Relaxed structures: Ti4NiP

Biaxial strain was applied to Ti4NiP in the (100) plane. Positive strain is tensile. Indices refer to the conventional cell of the ordered crystal (P4/mcc). The atoms and the rest of the lattice relaxed, so that the only stress is the imposed one.

Ti4NiP (P4/mcc), -1.5% biaxial strain in the (100) plane, relaxed in PBEsol (Quantum ESPRESSO) (doubtful):
{"group": "Pccm", "cell": {"a": 5.84, "b": 6.031, "c": 4.812}, "sites": [["Ni", "2e", 0, 0, 0.25], ["P", "2h", 0.5, 0.5, 0.25], ["Ti", "4q", 0.1545, 0.3439, 0.5], ["Ti", "4q", 0.342, 0.1594, 0]]}

Ti4NiP (P4/mcc), -0.75% biaxial strain in the (100) plane, relaxed in PBEsol (Quantum ESPRESSO) (doubtful):
{"group": "Pccm", "cell": {"a": 5.884, "b": 5.981, "c": 4.849}, "sites": [["Ni", "2e", 0, 0, 0.25], ["P", "2h", 0.5, 0.5, 0.25], ["Ti", "4q", 0.1558, 0.3433, 0.5], ["Ti", "4q", 0.3424, 0.1583, 0]]}

Ti4NiP (P4/mcc), +0.75% biaxial strain in the (100) plane, relaxed in PBEsol (Quantum ESPRESSO) (doubtful):
{"group": "Pccm", "cell": {"a": 5.88, "b": 5.973, "c": 4.922}, "sites": [["Ni", "2e", 0, 0, 0.25], ["P", "2h", 0.5, 0.5, 0.25], ["Ti", "4q", 0.1564, 0.3429, 0], ["Ti", "4q", 0.3419, 0.159, 0.5]]}

Ti4NiP (P4/mcc), +1.5% biaxial strain in the (100) plane, relaxed in PBEsol (Quantum ESPRESSO) (doubtful):
{"group": "Pccm", "cell": {"a": 5.835, "b": 6.018, "c": 4.959}, "sites": [["Ni", "2e", 0, 0, 0.25], ["P", "2h", 0.5, 0.5, 0.25], ["Ti", "4q", 0.1557, 0.343, 0], ["Ti", "4q", 0.3413, 0.1608, 0.5]]}

Ti4NiP (P4/mcc), +1.5% biaxial strain in the (100) plane, other dimensions held, relaxed in PBEsol (Quantum ESPRESSO) (doubtful):
{"group": "Pccm", "cell": {"a": 5.929, "b": 6.018, "c": 4.959}, "sites": [["Ni", "2e", 0, 0, 0.25], ["P", "2h", 0.5, 0.5, 0.25], ["Ti", "4q", 0.157, 0.3423, 0], ["Ti", "4q", 0.3413, 0.1595, 0.5]]}
